Relaxed structures: TaPt2

In TaPt2, every Pt atom was replaced by Ni or Pd. Each began in the structure of TaPt2, and the atoms and the lattice relaxed within its symmetry.

TaPt2 (Cmcm), relaxed in PBEsol (our DFT code):
{"group": "Cmcm", "cell": {"a": 8.394, "b": 4.797, "c": 4.725}, "sites": [["Pt", "8g", 0.1627, 0.2126, 0.25], ["Ta", "4c", 0, 0.2746, 0.75]]}

TaPt2 (Cmcm), relaxed in LDA (VASP):
{"group": "Cmcm", "cell": {"a": 8.357, "b": 4.779, "c": 4.704}, "sites": [["Pt", "8g", 0.1629, 0.2116, 0.25], ["Ta", "4c", 0, 0.276, 0.75]]}

TaPt2 (Cmcm), relaxed in SOGGA (VASP):
{"group": "Cmcm", "cell": {"a": 8.375, "b": 4.785, "c": 4.698}, "sites": [["Pt", "8g", 0.1631, 0.209, 0.25], ["Ta", "4c", 0, 0.2774, 0.75]]}

TaNi2 (started in I4/mmm), relaxed in LDA (VASP):
{"group": "Fmmm", "cell": {"a": 4.406, "b": 4.407, "c": 7.71}, "sites": [["Ni", "8i", 0, 0, 0.3331], ["Ta", "4a", 0, 0, 0]]}

TaNi2 (I4/mmm), relaxed in SOGGA (VASP):
{"group": "I4/mmm", "cell": {"a": 3.126, "c": 7.784}, "sites": [["Ni", "4e", 0, 0, 0.333], ["Ta", "2a", 0, 0, 0]]}

TaNi2 (started in I4/mmm), relaxed in HSE06 (our DFT code):
{"group": "Fmmm", "cell": {"a": 4.448, "b": 4.451, "c": 7.797}, "sites": [["Ni", "8i", 0, 0, 0.3344], ["Ta", "4a", 0, 0, 0]]}

TaPd2 (Cmcm), relaxed in LDA (VASP):
{"group": "Cmcm", "cell": {"a": 8.299, "b": 4.705, "c": 4.675}, "sites": [["Pd", "8g", 0.1637, 0.2232, 0.25], ["Ta", "4c", 0, 0.2668, 0.75]]}

TaPd2 (Cmcm), relaxed in SOGGA (VASP):
{"group": "Cmcm", "cell": {"a": 8.342, "b": 4.72, "c": 4.68}, "sites": [["Pd", "8g", 0.1638, 0.2197, 0.25], ["Ta", "4c", 0, 0.2688, 0.75]]}

TaNi2 (Cmcm), held on the lattice of TaPt2, relaxed in PBEsol (our DFT code):
{"group": "Cmcm", "cell": {"a": 8.394, "b": 4.797, "c": 4.725}, "sites": [["Ni", "8g", 0.1576, 0.2497, 0.25], ["Ta", "4c", 0, 0.25, 0.75]]}

TaNi2 (Cmcm), held on the lattice of TaPt2, relaxed in LDA (VASP):
{"group": "Cmcm", "cell": {"a": 8.356, "b": 4.78, "c": 4.703}, "sites": [["Ni", "8g", 0.1568, 0.2499, 0.25], ["Ta", "4c", 0, 0.25, 0.75]]}

TaNi2 (Cmcm), held on the lattice of TaPt2, relaxed in SOGGA (VASP):
{"group": "Cmcm", "cell": {"a": 8.375, "b": 4.785, "c": 4.698}, "sites": [["Ni", "8g", 0.1586, 0.2498, 0.25], ["Ta", "4c", 0, 0.25, 0.75]]}
